Computed properties of AuCuFe2Sb2 (P-4m2)

This crystal was built from AuCuMn2As2 (P-4m2; itself made from CuMnAs by substitution) by replacing Mn by Fe, then replacing As by Sb.

VASP relaxed the cell in PBE, with PBE PAW potentials (Fe, Cu, Sb, Au), a 500 eV cutoff, Gaussian smearing of 0.1 eV. A copy was also relaxed with the machine-learned potential MACE-MPA-0.

Computing times, on virtual CPUs of a shared server
Method | k-points | One run
PBE (VASP) | 10×10×5 | 3.5 min on 2 CPUs
MACE-MPA-0 | n/a | under 1 s on 1 CPU
One run is the wall time to compute the 6-atom cell from scratch, at fixed geometry with those k-points, plus any analysis of its bands, orbitals and charges, which differs between methods.

The density of states is a broadened average over interpolated bands, and can be 20% or more from the value at the Fermi level itself. Bulk AuCuFe2Sb2 was computed with parallel spins. At its relaxed geometry under PBE, one antiparallel start ends within 15 meV per magnetic atom, so the true order is left open.

The crystal is tetragonal (P-4m2). Its primitive cell in extended XYZ format, in Å:
6
Lattice="3.7062 0 0 0 3.7062 0 0 0 7.4664" pbc="T T T"
Fe 0 1.853 1.78
Fe 1.853 0 5.686
Cu 1.853 1.853 3.733
Sb 0 1.853 6.447
Sb 1.853 0 1.02
Au 0 0 3.733

At 0 K, MACE-MPA-0 finds it unstable against strain. In PBE it is unstable against its elements.

Formation energy (eV/atom): PBE gives 0.195, MACE-MPA-0 gives 0.194
Spin moment per atom (μB): PBE gives 0.71
Volume per atom (Å³): PBE gives 17.09, MACE-MPA-0 gives 17.03
Density of states at E_F (states/eV per atom): PBE gives 0.82

It has no band gap in PBE, and the states at the Fermi level are mainly Fe d.